Computed properties of Y4Ag2InGa (R-3m)

The starting structure is a calculated one from the Alexandria database (agm004792324).

Method
The geometry is from r2SCAN (our DFT code, 500 eV cutoff) under symmetry constraints. Single-point runs followed with the hybrid HSE06 (our DFT code). Values from PBEsol (our DFT code) and the machine-learned potential PET-OMAD-S follow a separate relaxation.

Computing times, on virtual CPUs of a shared AMD EPYC server
Method | k-points | One run
r2SCAN (our DFT code) | 9×9×9 | 1.7 min on 1 CPU
r2SCAN (VASP) | 9×9×9 | not given
PBEsol (our DFT code) | 9×9×9 | 69 s on 1 CPU
r2SCAN+D3(BJ)-ATM (our DFT code) | 9×9×9 | 57 s on 1 CPU
HSE06 (our DFT code) | 9×9×9 | 1.7 min on 16 CPUs
HSE12 (our DFT code) | 9×9×9 | 66 s on 16 CPUs
PET-OMAD-S | n/a | under 1 s on 1 CPU
One run is the wall time to compute the 8-atom cell from scratch, at fixed geometry with those k-points, plus any analysis of its bands, orbitals and charges, which differs between methods.

HSE06 tends to make a metal's bands too wide and its moments too large, so a GGA is often nearer to measurement. The density of states is a broadened average over interpolated bands, and can be 20% or more from the value at the Fermi level itself.

Structure
data_Y4Ag2InGa
_symmetry_space_group_name_H-M 'R-3m'
_symmetry_Int_Tables_number 166
_cell_length_a 5.171
_cell_length_b 5.171
_cell_length_c 25.276
_cell_angle_alpha 90
_cell_angle_beta 90
_cell_angle_gamma 120
loop_
_atom_site_label
_atom_site_fract_x
_atom_site_fract_y
_atom_site_fract_z
Ga1 0 0 0.5
Y1 0 0 0.1287
Y2 0 0 0.3791
Ag1 0 0 0.2543
In1 0 0 0

Properties
Property | r2SCAN | HSE06 | PBEsol | PET-OMAD-S
Formation energy (eV/atom) | −0.529 | n/a | −0.484 | −0.476
Volume per atom (Å³) | 24.39 | n/a | 23.57 | 23.45
Bulk modulus (GPa) | n/a | n/a | 73 | 65
Density of states at E_F (states/eV per atom) | 0.64 | 0.49 | 0.87 | n/a
Shear modulus (GPa) | n/a | n/a | 30 | 27
Debye temperature from elasticity (K) | n/a | n/a | 248 | 235
Highest phonon at Γ (cm⁻¹) | n/a | n/a | 158 | 155

It has no band gap in r2SCAN, and the states at the Fermi level are mainly Y d. It has none in HSE06 or HSE12 either.

Stability
At 0 K, PBEsol finds no imaginary vibration at the zone centre.